Relaxed structures from a DFT study of Cr on Si's site in SiC (F-43m)

They can include metastable forms, forms that only their symmetry keeps from distorting, and reference structures, such as a clean host or a free molecule. Many lattices were held, and may come from another functional.

A supercell with the defect (32 C, 1 Cr and 31 Si atoms, charge +2), relaxed in r2SCAN:
64
Lattice="0 8.7081 0 -8.7081 0 0 0 0 8.7081" pbc="T T T"
Si -4.354 0 0
Cr 0 0 0.001
Si -2.196 2.196 0.033
Si -4.354 4.354 0
Si 0 4.354 0
Si -6.513 6.513 0.033
C -7.634 1.074 1.075
C -3.271 1.089 1.089
C -5.447 3.261 1.09
C -1.089 3.271 1.09
C -7.619 5.437 1.089
C -3.261 5.447 1.09
C -5.437 7.619 1.09
C -1.074 7.634 1.075
Si -2.196 0.032 2.196
Si -4.356 2.182 2.182
Si -0.032 2.196 2.196
Si -6.526 4.352 2.182
Si -2.182 4.356 2.182
Si -8.676 6.513 2.196
Si -4.352 6.526 2.182
Si -6.513 8.676 2.196
C -5.447 1.09 3.262
C -1.089 1.089 3.271
C -7.618 3.261 3.262
C -3.266 3.266 3.267
C -5.442 5.442 3.267
C -1.09 5.447 3.262
C -7.619 7.619 3.271
C -3.261 7.618 3.262
Si -4.354 0 4.355
Si 0 0 4.355
Si -6.526 2.182 4.352
Si -2.182 2.182 4.357
Si -4.354 4.354 4.355
Si 0 4.354 4.355
Si -6.526 6.526 4.357
Si -2.182 6.526 4.352
C -7.619 1.089 5.438
C -3.261 1.09 5.447
C -5.442 3.266 5.442
C -1.09 3.261 5.447
C -7.618 5.447 5.447
C -3.266 5.442 5.442
C -5.447 7.618 5.447
C -1.089 7.619 5.438
Si -6.513 0.032 6.513
Si -8.676 2.196 6.513
Si -4.352 2.182 6.527
Si -6.526 4.357 6.527
Si -2.182 4.352 6.527
Si -4.356 6.526 6.527
Si -0.032 6.513 6.513
Si -2.196 8.676 6.513
C -5.437 1.089 7.62
C -1.074 1.074 7.634
C -7.619 3.271 7.62
C -3.261 3.261 7.619
C -5.447 5.447 7.619
C -1.089 5.437 7.62
C -7.634 7.634 7.634
C -3.271 7.619 7.62
Si -6.513 2.196 8.676
Si -2.196 6.513 8.676

A supercell with the defect (108 C, 1 Cr and 107 Si atoms, charge +2), relaxed in r2SCAN:
216
Lattice="0 13.0622 0 -13.0622 0 0 0 0 13.0622" pbc="T T T"
Si -8.697 0 0
Si -4.366 0 0
Si -6.531 2.179 0
Si -2.198 2.198 0.032
Si -4.357 4.357 0.005
Si 0 4.365 0
Si -10.883 6.531 0
Si -6.531 6.531 0
Si -2.178 6.531 0
Si -8.705 8.705 0.005
Si 0 8.696 0
Si -10.864 10.864 0.032
Si -6.531 10.884 0
C -11.988 1.075 1.077
C -7.62 1.088 1.088
C -3.272 1.089 1.09
C -9.802 3.26 1.089
C -5.444 3.266 1.088
C -1.09 3.271 1.09
C -11.974 5.443 1.088
C -7.621 5.441 1.089
C -3.266 5.443 1.088
C -9.796 7.618 1.088
C -5.441 7.621 1.089
C -1.088 7.619 1.088
C -11.973 9.79 1.09
C -7.619 9.796 1.088
C -3.259 9.803 1.089
C -9.791 11.973 1.09
C -5.443 11.974 1.088
C -1.071 11.991 1.071
Si -6.531 0 2.178
Si -2.198 0.033 2.198
Si -8.704 2.177 2.176
Si -4.366 2.186 2.186
Si -0.032 2.198 2.198
Si -10.886 4.359 2.176
Si -6.533 4.356 2.179
Si -2.186 4.365 2.186
Si -8.706 6.53 2.179
Si -4.356 6.532 2.179
Si 0 6.531 2.178
Si -10.876 8.697 2.186
Si -6.53 8.706 2.179
Si -2.176 8.704 2.176
Si -13.029 10.864 2.198
Si -8.697 10.877 2.186
Si -4.359 10.886 2.176
Si -10.864 13.03 2.198
C -9.802 1.089 3.26
C -5.444 1.088 3.266
C -1.09 1.089 3.272
C -11.973 3.26 3.26
C -7.622 3.264 3.264
C -3.267 3.267 3.267
C -9.798 5.44 3.264
C -5.443 5.443 3.265
C -1.088 5.443 3.266
C -11.974 7.618 3.266
C -7.619 7.619 3.265
C -3.264 7.622 3.264
C -9.796 9.795 3.267
C -5.441 9.798 3.264
C -1.089 9.803 3.259
C -11.973 11.972 3.272
C -7.619 11.974 3.266
C -3.259 11.973 3.259
Si -4.357 0.006 4.357
Si 0 0 4.366
Si -10.886 2.177 4.359
Si -6.532 2.179 4.356
Si -2.186 2.186 4.366
Si -8.708 4.355 4.355
Si -4.357 4.358 4.357
Si -0.005 4.357 4.357
Si -10.883 6.53 4.356
Si -6.531 6.531 4.356
Si -2.179 6.532 4.356
Si -13.057 8.705 4.357
Si -8.705 8.705 4.357
Si -4.355 8.707 4.355
Si -10.876 10.876 4.366
Si -6.53 10.883 4.356
Si -2.176 10.886 4.359
Si -8.705 13.057 4.357
C -11.974 1.088 5.443
C -7.621 1.089 5.441
C -3.266 1.088 5.444
C -9.798 3.264 5.441
C -5.443 3.265 5.443
C -1.088 3.266 5.444
C -11.973 5.441 5.441
C -7.62 5.442 5.442
C -3.265 5.443 5.443
C -9.797 7.619 5.443
C -5.442 7.62 5.442
C -1.089 7.621 5.441
C -11.974 9.796 5.444
C -7.619 9.797 5.443
C -3.264 9.798 5.441
C -9.796 11.974 5.444
C -5.441 11.974 5.441
C -1.088 11.974 5.443
Si -10.883 0 6.531
Si -6.531 0 6.531
Si -2.178 0 6.531
Si -8.706 2.179 6.53
Si -4.356 2.179 6.532
Si 0 2.179 6.531
Si -10.883 4.356 6.53
Si -6.531 4.356 6.531
Si -2.179 4.356 6.533
Si -8.707 6.531 6.531
Si -4.356 6.531 6.531
Si 0 6.531 6.531
Si -10.883 8.706 6.532
Si -6.531 8.707 6.531
Si -2.179 8.706 6.53
Si -8.706 10.883 6.533
Si -4.356 10.883 6.53
Si 0 10.884 6.531
C -9.796 1.088 7.619
C -5.441 1.089 7.621
C -1.088 1.088 7.62
C -11.974 3.266 7.619
C -7.619 3.265 7.619
C -3.264 3.264 7.622
C -9.797 5.443 7.619
C -5.442 5.442 7.62
C -1.089 5.441 7.621
C -11.973 7.621 7.621
C -7.62 7.62 7.62
C -3.265 7.619 7.619
C -9.798 9.798 7.622
C -5.443 9.797 7.619
C -1.088 9.796 7.619
C -11.974 11.974 7.62
C -7.621 11.974 7.621
C -3.266 11.974 7.619
Si -8.705 0.006 8.705
Si 0 0 8.697
Si -10.876 2.186 8.697
Si -6.53 2.179 8.706
Si -2.176 2.177 8.704
Si -13.057 4.358 8.705
Si -8.705 4.358 8.705
Si -4.355 4.355 8.708
Si -10.883 6.532 8.706
Si -6.531 6.531 8.707
Si -2.179 6.53 8.706
Si -8.708 8.708 8.708
Si -4.357 8.705 8.705
Si -0.005 8.705 8.705
Si -10.886 10.886 8.704
Si -6.533 10.883 8.706
Si -2.186 10.877 8.697
Si -4.357 13.057 8.705
C -11.973 1.09 9.791
C -7.619 1.088 9.796
C -3.26 1.089 9.802
C -9.795 3.267 9.795
C -5.441 3.264 9.798
C -1.089 3.26 9.802
C -11.974 5.444 9.796
C -7.619 5.443 9.797
C -3.264 5.44 9.798
C -9.798 7.622 9.798
C -5.443 7.619 9.797
C -1.088 7.618 9.796
C -11.973 9.802 9.802
C -7.622 9.798 9.798
C -3.267 9.795 9.796
C -9.802 11.973 9.802
C -5.444 11.974 9.796
C -1.09 11.973 9.791
Si -10.864 0.032 10.864
Si -6.531 0 10.883
Si -13.03 2.198 10.864
Si -8.697 2.186 10.876
Si -4.359 2.177 10.886
Si -10.876 4.365 10.876
Si -6.53 4.356 10.883
Si -2.176 4.359 10.886
Si -8.706 6.532 10.883
Si -4.356 6.53 10.883
Si 0 6.531 10.883
Si -10.886 8.704 10.886
Si -6.532 8.706 10.883
Si -2.186 8.697 10.876
Si -8.704 10.886 10.886
Si -4.366 10.876 10.876
Si -0.032 10.864 10.864
Si -2.198 13.03 10.864
C -9.791 1.09 11.973
C -5.443 1.088 11.974
C -1.077 1.075 11.988
C -11.973 3.271 11.973
C -7.619 3.266 11.974
C -3.26 3.26 11.973
C -9.796 5.444 11.974
C -5.441 5.441 11.973
C -1.088 5.443 11.974
C -11.974 7.619 11.974
C -7.621 7.621 11.973
C -3.266 7.618 11.974
C -9.802 9.802 11.973
C -5.444 9.796 11.974
C -1.09 9.79 11.973
C -11.988 11.985 11.988
C -7.62 11.974 11.974
C -3.272 11.972 11.973
Si -10.864 2.198 13.03
Si -2.198 10.864 13.029
Cr -13.061 0.001 13.061
Si -8.705 4.358 13.057
Si -4.357 8.705 13.057

A supercell with the defect (32 C, 1 Cr and 31 Si atoms, charge +2), relaxed in HSE06 with r2SCAN's correction to the forces for the k-mesh:
64
Lattice="0 8.6873 0 -8.6873 0 0 0 0 8.6873" pbc="T T T"
Si -4.342 0.001 -0.001
Si -2.19 2.192 0.035
Si -4.342 4.345 0
Si 0.001 4.345 -0.001
Si -6.496 6.498 0.035
C -7.624 1.063 1.065
C -3.264 1.085 1.088
C -5.436 3.251 1.087
C -1.088 3.263 1.088
C -7.602 5.423 1.088
C -3.254 5.434 1.088
C -5.424 7.599 1.088
C -1.067 7.62 1.067
Si -2.188 0.034 2.188
Si -4.346 2.177 2.175
Si -0.035 2.192 2.19
Si -6.51 4.342 2.175
Si -2.175 4.349 2.175
Si -8.653 6.499 2.188
Si -4.338 6.512 2.175
Si -6.496 8.652 2.19
C -5.436 1.086 3.253
C -1.088 1.085 3.264
C -7.601 3.251 3.253
C -3.259 3.257 3.259
C -5.43 5.428 3.259
C -1.088 5.434 3.254
C -7.602 7.6 3.264
C -3.254 7.6 3.254
Si -4.342 0 4.342
Si 0.001 0.001 4.342
Si -6.51 2.177 4.339
Si -2.175 2.177 4.346
Si -4.343 4.345 4.343
Si 0 4.345 4.342
Si -6.51 6.512 4.346
Si -2.175 6.512 4.338
C -7.602 1.085 5.425
C -3.253 1.086 5.436
C -5.43 3.257 5.43
C -1.087 3.251 5.436
C -7.601 5.434 5.436
C -3.259 5.428 5.43
C -5.436 7.6 5.436
C -1.088 7.599 5.424
Si -6.495 0.036 6.495
Si -8.651 2.192 6.495
Si -4.339 2.177 6.51
Si -6.51 4.348 6.51
Si -2.175 4.342 6.51
Si -4.346 6.512 6.51
Si -0.035 6.498 6.496
Si -2.189 8.652 6.496
C -5.425 1.085 7.602
C -1.065 1.063 7.624
C -7.602 3.262 7.602
C -3.253 3.251 7.601
C -5.436 5.434 7.601
C -1.088 5.423 7.602
C -7.624 7.622 7.624
C -3.264 7.6 7.602
Cr -8.686 0.001 8.686
Si -6.495 2.192 8.651
Si -2.188 6.499 8.653

A supercell with the defect (32 C, 1 Cr and 31 Si atoms, charge +2), relaxed in PBEsol with r2SCAN's correction to the forces for the k-mesh:
64
Lattice="0 8.7165 0 -8.7165 0 0 0 0 8.7165" pbc="T T T"
Cr -8.715 0.001 -0.001
Si -2.195 2.197 0.03
Si -6.52 6.522 0.03
C -7.646 1.07 1.072
C -3.275 1.089 1.09
C -5.453 3.263 1.092
C -1.09 3.273 1.09
C -7.628 5.441 1.09
C -3.265 5.452 1.092
C -5.444 7.626 1.09
C -1.071 7.645 1.071
Si -2.195 0.033 2.195
Si -4.359 2.184 2.183
Si -0.03 2.197 2.195
Si -6.532 4.357 2.183
Si -2.183 4.36 2.183
Si -8.684 6.521 2.195
Si -4.356 6.534 2.183
Si -6.52 8.686 2.195
C -5.453 1.09 3.265
C -1.09 1.089 3.275
C -7.627 3.263 3.265
C -3.27 3.268 3.27
C -5.448 5.446 3.27
C -1.092 5.452 3.265
C -7.628 7.626 3.275
C -3.265 7.625 3.265
Si -8.715 0.001 4.357
Si -4.358 0.002 4.358
Si -6.532 2.185 4.355
Si -2.183 2.184 4.359
Si -8.715 4.359 4.358
Si -4.357 4.359 4.357
Si -6.532 6.533 4.359
Si -2.183 6.534 4.356
C -7.628 1.089 5.443
C -5.448 3.268 5.448
C -3.27 5.446 5.448
C -1.09 7.626 5.444
C -3.265 1.09 5.453
C -1.092 3.263 5.453
C -7.627 5.451 5.453
C -5.453 7.624 5.453
Si -6.52 0.032 6.52
Si -8.684 2.197 6.52
Si -4.355 2.185 6.532
Si -6.532 4.361 6.532
Si -2.183 4.357 6.532
Si -4.359 6.533 6.532
Si -0.03 6.522 6.52
Si -2.195 8.686 6.52
C -5.443 1.089 7.628
C -1.072 1.07 7.646
C -7.628 3.274 7.628
C -3.265 3.263 7.627
C -1.09 5.441 7.628
C -5.453 5.451 7.627
C -7.646 7.644 7.646
C -3.275 7.626 7.628
Si -4.357 0.001 8.715
Si -6.52 2.197 8.684
Si -8.715 4.359 8.715
Si -4.358 4.359 8.715
Si -2.195 6.521 8.684
